Relaxed structures: VWRu

Films of VWRu with (100) faces were cut to different thicknesses. Each has the bulk's composition, and bare surfaces. The in-plane lattice was held at the bulk's, and all atoms relaxed.

VWRu (P4/nmm), relaxed in PBEsol (Quantum ESPRESSO):
{"group": "P4/nmm", "origin": 2, "cell": {"a": 3.029, "c": 9.198}, "sites": [["Ru", "2c", 0.25, 0.25, 0.0991], ["V", "2c", 0.25, 0.25, 0.758], ["W", "2c", 0.25, 0.25, 0.4147]]}

The (100) surface of VWRu (P4/nmm), 4.5 Å film, spin-polarized, relaxed in r2SCAN (VASP) (doubtful):
9
Lattice="3.0475 0 0 0 9.2807 0 0 0 16.0314" pbc="T T F"
Ru 0 1.269 6.234
V 0 7.085 6.624
W 0 3.643 6.76
V 1.524 1.671 8.016
W 1.524 5.522 8.016
Ru 1.524 8.458 8.016
W 0 3.643 9.271
V 0 7.085 9.407
Ru 0 1.269 9.797

The (100) surface of VWRu (P4/nmm), 4.5 Å film, spin-polarized, relaxed in PBEsol (Quantum ESPRESSO):
9
Lattice="3.0288 0 0 0 9.1984 0 0 0 16.0314" pbc="T T F"
Ru 0 1.215 6.272
V 0 7.042 6.651
W 0 3.615 6.768
V 1.514 1.687 8.016
W 1.514 5.504 8.016
Ru 1.514 8.357 8.016
W 0 3.615 9.264
V 0 7.042 9.38
Ru 0 1.215 9.759

The (100) surface of VWRu (P4/nmm), 6.1 Å film, relaxed in r2SCAN (VASP):
12
Lattice="3.0475 0 0 0 9.2807 0 0 0 17.547" pbc="T T F"
Ru 0 1.085 6.576
W 0 3.607 6.637
V 0 7.094 6.567
Ru 1.524 8.413 7.686
W 1.524 5.391 7.915
V 1.524 2.158 8.124
V 0 7.123 9.424
W 0 3.89 9.632
Ru 0 0.868 9.861
W 1.524 5.674 10.91
V 1.524 2.187 10.98
Ru 1.524 8.195 10.971

The (100) surface of VWRu (P4/nmm), 6.1 Å film, relaxed in PBEsol (Quantum ESPRESSO):
12
Lattice="3.0288 0 0 0 9.1984 0 0 0 17.547" pbc="T T F"
Ru 0 1.037 6.648
W 0 3.614 6.615
V 0 7.065 6.584
Ru 1.514 8.333 7.747
W 1.514 5.337 7.916
V 1.514 2.183 8.117
V 0 7.015 9.43
W 0 3.862 9.631
Ru 0 0.865 9.8
W 1.514 5.584 10.932
Ru 1.514 8.161 10.899
V 1.514 2.134 10.963

The (100) surface of VWRu (P4/nmm), 7.6 Å film, relaxed in r2SCAN (VASP):
15
Lattice="3.0475 0 0 0 9.2807 0 0 0 19.0627" pbc="T T F"
W 0 3.709 6.562
V 0 7.15 6.63
Ru 0 1.014 6.689
Ru 1.524 8.358 7.846
W 1.524 5.393 7.927
V 1.524 2.245 8.052
Ru 0 0.88 9.531
W 0 3.88 9.531
V 0 6.989 9.531
V 1.524 2.245 11.011
W 1.524 5.393 11.135
Ru 1.524 8.358 11.217
Ru 0 1.014 12.374
V 0 7.15 12.433
W 0 3.709 12.501

The (100) surface of VWRu (P4/nmm), 7.6 Å film, relaxed in PBEsol (Quantum ESPRESSO):
15
Lattice="3.0288 0 0 0 9.1984 0 0 0 19.0627" pbc="T T F"
W 0 3.682 6.573
V 0 7.089 6.64
Ru 0 0.985 6.714
W 1.514 5.355 7.936
Ru 1.514 8.287 7.858
V 1.514 2.227 8.058
Ru 0 0.863 9.531
W 0 3.847 9.531
V 0 6.926 9.531
V 1.514 2.227 11.004
W 1.514 5.355 11.127
Ru 1.514 8.287 11.204
Ru 0 0.985 12.348
V 0 7.089 12.423
W 0 3.682 12.49
